Relaxed structures: HfN

In HfN, a fraction x of the Hf atoms was replaced by V. Every composition used one cell of 8 atoms with 4 of these sites, and the atoms and the lattice relaxed.

HfN (Fm-3m), relaxed in r2SCAN+D3(BJ):
{"group": "Fm-3m", "cell": {"a": 4.512}, "sites": [["Hf", "4a", 0, 0, 0], ["N", "4b", 0, 0, 0.5]]}

Hf3VN4 (Pm-3m), spin-polarized, not the ground state, relaxed in r2SCAN:
{"group": "Pm-3m", "cell": {"a": 4.474}, "sites": [["Hf", "3c", 0, 0.5, 0.5], ["N", "1b", 0.5, 0.5, 0.5], ["N", "3d", 0, 0, 0.5], ["V", "1a", 0, 0, 0]]}

Hf3VN4 (Pm-3m), spin-polarized, not the ground state, relaxed in r2SCAN+D3(BJ):
{"group": "Pm-3m", "cell": {"a": 4.46}, "sites": [["Hf", "3c", 0, 0.5, 0.5], ["N", "1b", 0.5, 0.5, 0.5], ["N", "3d", 0, 0, 0.5], ["V", "1a", 0, 0, 0]]}

HfVN2 (P4/mmm), relaxed in r2SCAN:
{"group": "P4/mmm", "cell": {"a": 3.079, "c": 4.355}, "sites": [["Hf", "1a", 0, 0, 0], ["N", "1b", 0, 0, 0.5], ["N", "1c", 0.5, 0.5, 0], ["V", "1d", 0.5, 0.5, 0.5]]}

HfVN2 (P4/mmm), relaxed in PBEsol:
{"group": "P4/mmm", "cell": {"a": 3.061, "c": 4.323}, "sites": [["Hf", "1a", 0, 0, 0], ["N", "1b", 0, 0, 0.5], ["N", "1c", 0.5, 0.5, 0], ["V", "1d", 0.5, 0.5, 0.5]]}

HfVN2 (P4/mmm), relaxed in r2SCAN+D3(BJ):
{"group": "P4/mmm", "cell": {"a": 3.069, "c": 4.339}, "sites": [["Hf", "1a", 0, 0, 0], ["N", "1b", 0, 0, 0.5], ["N", "1c", 0.5, 0.5, 0], ["V", "1d", 0.5, 0.5, 0.5]]}

HfV3N4 (Pm-3m), unstable to distortion according to a learned potential, relaxed in r2SCAN:
{"group": "Pm-3m", "cell": {"a": 4.239}, "sites": [["Hf", "1b", 0.5, 0.5, 0.5], ["N", "1a", 0, 0, 0], ["N", "3c", 0, 0.5, 0.5], ["V", "3d", 0, 0, 0.5]]}

HfV3N4 (Pm-3m), unstable to distortion according to a learned potential, relaxed in r2SCAN+D3(BJ):
{"group": "Pm-3m", "cell": {"a": 4.223}, "sites": [["Hf", "1b", 0.5, 0.5, 0.5], ["N", "1a", 0, 0, 0], ["N", "3c", 0, 0.5, 0.5], ["V", "3d", 0, 0, 0.5]]}

VN (Fm-3m), relaxed in r2SCAN:
{"group": "Fm-3m", "cell": {"a": 4.1}, "sites": [["N", "4b", 0, 0, 0.5], ["V", "4a", 0, 0, 0]]}

VN (Fm-3m), relaxed in r2SCAN+D3(BJ):
{"group": "Fm-3m", "cell": {"a": 4.083}, "sites": [["N", "4b", 0, 0, 0.5], ["V", "4a", 0, 0, 0]]}
